Tetragonal Ca2AuCu4As3 from first principles

Ca2AuCu4As3 was modelled from Ca2AgCu4As3 (P-4m2) by replacing Ag by Au.

Method
Structure relaxed by r2SCAN in the program VASP. Also run on that structure: the hybrid HSE06 (VASP). Relaxed separately: PBEsol (GPAW) and the machine-learned potential PET-OMAD-S.

Computing times, on virtual CPUs of a shared AMD EPYC server
Method | k-points | One run
r2SCAN (VASP) | 7×7×3 | not given
r2SCAN (GPAW) | 7×7×3 | 5.2 min on 6 CPUs
PBEsol (GPAW) | 7×7×3 | 78 s on 2 CPUs
LAK (VASP) | 7×7×3 | not given
v2-sregTM (VASP) | 7×7×3 | not given
HSE06 (VASP) | 8×8×4 | not given
PET-OMAD-S | n/a | under 1 s on 1 CPU
One run is the wall time to compute the 10-atom cell from scratch, at fixed geometry with those k-points, plus any analysis of its bands, orbitals and charges, which differs between methods. HSE06 (VASP) takes its exact exchange from every second k-point along each axis.

HSE06 tends to make a metal's bands too wide and its moments too large, so a GGA is often nearer to measurement. The density of states is a broadened average over interpolated bands, and can be 20% or more from the value at the Fermi level itself.

Structure
{"space_group": "P-4m2 (No. 115)", "abc_angstrom": [4.146, 4.146, 10.316], "angles": [90, 90, 90], "sites": [["Ca", "2g", 0.5, 0, 0.2428], ["Cu", "1a", 0, 0, 0], ["Cu", "1b", 0.5, 0.5, 0], ["Cu", "2g", 0, 0.5, 0.3592], ["As", "1d", 0, 0, 0.5], ["As", "2g", 0, 0.5, 0.1338], ["Au", "1c", 0.5, 0.5, 0.5]]}

Stability
At 0 K, PET-OMAD-S finds a vibration that is very soft or unstable.

Properties
Method | Formation energy (eV/atom) | Volume per atom (Å³) | Bulk modulus (GPa) | Density of states at E_F (states/eV per atom)
r2SCAN | −0.556 | 17.73 | n/a | 0.30
HSE06 | n/a | n/a | n/a | 0.19
PBEsol | −0.491 | 17.44 | n/a | 0.32
PET-OMAD-S | −0.486 | 17.24 | 86 | n/a

It has no band gap in r2SCAN. It has none in HSE06 either.